Relaxed structures: SnGeSe2

Biaxial strain was applied to a sheet of SnGeSe2 in its plane. Positive strain is tensile. Only the atoms relaxed in the strained cells.

A sheet of SnGeSe2, relaxed in LDA (GPAW):
8
Lattice="3.9923 0 0 0 4.2458 0 0 0 21.6495" pbc="T T F"
Ge 0.998 2.488 6.725
Se 2.994 4.201 6.748
Se 0.998 2.18 9.216
Sn 2.994 0.274 9.438
Sn 0.998 3.971 12.211
Se 2.994 2.065 12.434
Se 0.998 0.045 14.901
Ge 2.994 1.757 14.924

A sheet of SnGeSe2, relaxed in r2SCAN+rVV10 (VASP):
8
Lattice="3.9683 0 0 0 4.5665 0 0 0 21.6495" pbc="T T F"
Ge 0.992 2.779 6.621
Se 2.976 4.473 6.74
Se 0.992 2.32 9.114
Sn 2.976 0.431 9.423
Sn 0.992 4.136 12.227
Se 2.976 2.247 12.535
Se 0.992 0.094 14.91
Ge 2.976 1.787 15.029

A sheet of SnGeSe2, +1.5% biaxial strain in its plane, relaxed in rev-vdW-DF2 (Quantum ESPRESSO):
8
Lattice="4.1157 0 0 0 4.5084 0 0 0 21.6495" pbc="T T F"
Ge 1.029 2.712 6.635
Se 3.087 4.414 6.686
Se 1.029 2.295 9.15
Sn 3.087 0.386 9.392
Sn 1.029 4.123 12.257
Se 3.087 2.213 12.499
Se 1.029 0.094 14.963
Ge 3.087 1.796 15.014

A sheet of SnGeSe2, +1.5% biaxial strain in its plane, relaxed in LDA (GPAW):
8
Lattice="4.0528 0 0 0 4.3091 0 0 0 21.6495" pbc="T T F"
Ge 1.013 2.551 6.752
Se 3.04 4.243 6.78
Se 1.013 2.205 9.233
Sn 3.04 0.319 9.453
Sn 1.013 3.99 12.196
Se 3.04 2.104 12.416
Se 1.013 0.066 14.869
Ge 3.04 1.758 14.898

A sheet of SnGeSe2, +1.5% biaxial strain in its plane, relaxed in r2SCAN+rVV10 (VASP):
8
Lattice="4.0273 0 0 0 4.6354 0 0 0 21.6495" pbc="T T F"
Ge 1.007 2.835 6.647
Se 3.02 4.517 6.769
Se 1.007 2.338 9.13
Sn 3.02 0.465 9.436
Sn 1.007 4.171 12.213
Se 3.02 2.298 12.519
Se 1.007 0.119 14.88
Ge 3.02 1.8 15.002

A sheet of SnGeSe2, +3% biaxial strain in its plane, relaxed in rev-vdW-DF2 (Quantum ESPRESSO):
8
Lattice="4.1765 0 0 0 4.575 0 0 0 21.6495" pbc="T T F"
Ge 1.044 2.776 6.655
Se 3.132 4.461 6.714
Se 1.044 2.318 9.159
Sn 3.132 0.428 9.404
Sn 1.044 4.147 12.245
Se 3.132 2.257 12.49
Se 1.044 0.114 14.936
Ge 3.132 1.799 14.995

A sheet of SnGeSe2, +3% biaxial strain in its plane, relaxed in LDA (GPAW):
8
Lattice="4.1127 0 0 0 4.3727 0 0 0 21.6495" pbc="T T F"
Ge 1.028 2.617 6.778
Se 3.084 4.287 6.812
Se 1.028 2.228 9.249
Sn 3.084 0.362 9.47
Sn 1.028 4.01 12.179
Se 3.084 2.145 12.4
Se 1.028 0.086 14.837
Ge 3.084 1.756 14.872

A sheet of SnGeSe2, +3% biaxial strain in its plane, relaxed in r2SCAN+rVV10 (VASP):
8
Lattice="4.0868 0 0 0 4.7039 0 0 0 21.6495" pbc="T T F"
Ge 1.022 2.895 6.678
Se 3.065 4.561 6.804
Se 1.022 2.356 9.147
Sn 3.065 0.499 9.454
Sn 1.022 4.205 12.195
Se 3.065 2.348 12.502
Se 1.022 0.143 14.845
Ge 3.065 1.809 14.972

A sheet of SnGeSe2, +4.5% biaxial strain in its plane, relaxed in rev-vdW-DF2 (Quantum ESPRESSO):
8
Lattice="4.2373 0 0 0 4.6416 0 0 0 21.6495" pbc="T T F"
Ge 1.059 2.851 6.676
Se 3.178 4.514 6.742
Se 1.059 2.344 9.168
Sn 3.178 0.474 9.417
Sn 1.059 4.168 12.233
Se 3.178 2.298 12.481
Se 1.059 0.127 14.908
Ge 3.178 1.791 14.974

A sheet of SnGeSe2, +4.5% biaxial strain in its plane, relaxed in LDA (GPAW):
8
Lattice="4.1726 0 0 0 4.4364 0 0 0 21.6495" pbc="T T F"
Ge 1.043 2.674 6.805
Se 3.129 4.322 6.848
Se 1.043 2.242 9.265
Sn 3.129 0.397 9.491
Sn 1.043 4.039 12.159
Se 3.129 2.194 12.384
Se 1.043 0.115 14.801
Ge 3.129 1.762 14.845

A sheet of SnGeSe2, +4.5% biaxial strain in its plane, relaxed in r2SCAN+rVV10 (VASP):
8
Lattice="4.1463 0 0 0 4.7724 0 0 0 21.6495" pbc="T T F"
Ge 1.037 2.952 6.71
Se 3.11 4.602 6.844
Se 1.037 2.37 9.166
Sn 3.11 0.53 9.477
Sn 1.037 4.243 12.173
Se 3.11 2.403 12.484
Se 1.037 0.17 14.805
Ge 3.11 1.821 14.939
